Ta4Ni2C (Fd-3m)

The starting structure is Materials Project mp-867754.

Method
VASP relaxed the atoms and the lattice in PBE, with PBE PAW potentials (C, Ni_pv, Ta_pv), a 520 eV cutoff, Gaussian smearing of 0.1 eV and 4×4×4 k-points along the computed cell's own vectors. The spins are collinear and spin–orbit coupling is left out, so no moment has an orbital part. An atom's moment is the part within a sphere round it, so the atoms' moments needn't add up to the cell's.

Computing times, on virtual CPUs of a shared server
Method | k-points | Work | Runs | Total CPU time
PBE (VASP) | 4×4×4 | 1 cell of 28 atoms, relaxed | 5 | 3.4 h
A total includes any relaxation, mostly from another method's geometry, and further runs for band edges, spin states, other properties or references, whose cells and meshes can differ.

The PBE formation energy is against the pure elements, each relaxed by the same method, and has no fitted corrections. In a test on known compounds, such values lay typically 0.05 eV per atom from measured enthalpies, and over 0.18 in one case of ten. It doesn't show whether the crystal is stable against other compounds.

Structure
The crystal is cubic, Fd-3m (No. 227, origin choice 1), with a = 11.675 Å. These and the sites are of the conventional cell, and the computed one has 28 atoms.

Element | Site | Position | Spin moment in PBE (μB)
C | 16c | 0.1250, 0.1250, 0.1250 | 0.00
Ni | 32e | 0.0808, 0.0808, 0.4192 | 0.00
Ta | 16d | 0.1250, 0.1250, 0.6250 | 0.00
Ta | 48f | 0, 0, 0.1834 | 0.00

Results
Net spin moment of the 28-atom cell: PBE gives 0.00 μB
Formation energy: PBE gives −0.435 eV/atom
Volume: PBE gives 14.21 Å³ per atom

In PBE the state given has no atom with a moment of 0.1 μB or more, and no gap or one of under 0.1 eV. Its spins started with sizes of 1.5 μB on Ni. The crystal was first relaxed from a start with parallel spins, and two other patterns of signs were then tried at that geometry. Both ended with much the same moments as the first. An order that wasn't tried may lie lower. The relaxation kept the symmetry of the atoms and their starting spins. Any distortions of under 0.02 Å were then averaged out.

Experiment
The measured lattice constant a is 11.61 Å (quoted by Liu et al., 2024; one of 2 reports), while PBE gives 11.675 Å.